Relaxed structures: HgZnSSe

One point defect at a time was put into HgZnSSe: S vacancy; Zn vacancy. The perfect cell has 28 atoms. Its lattice was held, and the atoms relaxed.

A neutral S vacancy in HgZnSSe (R3m), 28-atom cell, relaxed in r2SCAN (VASP):
{"group": "R3", "cell": {"a": 10.724, "c": 20.458}, "sites": [["Hg", "3a", 0, 0, 0.4724], ["Hg", "9b", 0.0398, 0.7791, 0.2404], ["Hg", "9b", 0.1405, 0.4148, 0.5753], ["S", "9b", 0.0395, 0.8072, 0.1124], ["S", "9b", 0.1417, 0.4364, 0.4469], ["Se", "3a", 0, 0, 0.9584], ["Se", "9b", 0.042, 0.8455, 0.621], ["Se", "9b", 0.1481, 0.4389, 0.9603], ["Zn", "3a", 0, 0, 0.0787], ["Zn", "9b", 0.039, 0.8054, 0.7384], ["Zn", "9b", 0.0964, 0.3686, 0.072]]}

A neutral Zn vacancy in HgZnSSe (R3m), 28-atom cell, relaxed in r2SCAN (VASP):
{"group": "R3", "cell": {"a": 10.724, "c": 20.458}, "sites": [["Hg", "3a", 0, 0, 0.136], ["Hg", "9b", 0.0462, 0.8066, 0.7965], ["Hg", "9b", 0.1544, 0.4491, 0.1351], ["S", "3a", 0, 0, 0.0126], ["S", "9b", 0.0505, 0.7969, 0.6771], ["S", "9b", 0.1373, 0.431, 0.0121], ["Se", "3a", 0, 0, 0.5399], ["Se", "9b", 0.0522, 0.8107, 0.1936], ["Se", "9b", 0.1428, 0.4317, 0.5265], ["Zn", "9b", 0.0366, 0.8007, 0.3151], ["Zn", "9b", 0.1474, 0.4295, 0.6487]]}

A neutral Zn vacancy in HgZnSSe (R3m), 28-atom cell, relaxed in PBEsol (VASP):
{"group": "R3", "cell": {"a": 10.669, "c": 20.283}, "sites": [["Hg", "3a", 0, 0, 0.1361], ["Hg", "9b", 0.0461, 0.8056, 0.7965], ["Hg", "9b", 0.1545, 0.4496, 0.1357], ["S", "3a", 0, 0, 0.0124], ["S", "9b", 0.0499, 0.7987, 0.6763], ["S", "9b", 0.1372, 0.4312, 0.0122], ["Se", "3a", 0, 0, 0.5415], ["Se", "9b", 0.0526, 0.8108, 0.1933], ["Se", "9b", 0.143, 0.4321, 0.5259], ["Zn", "9b", 0.0361, 0.8006, 0.3155], ["Zn", "9b", 0.1474, 0.4293, 0.6489]]}
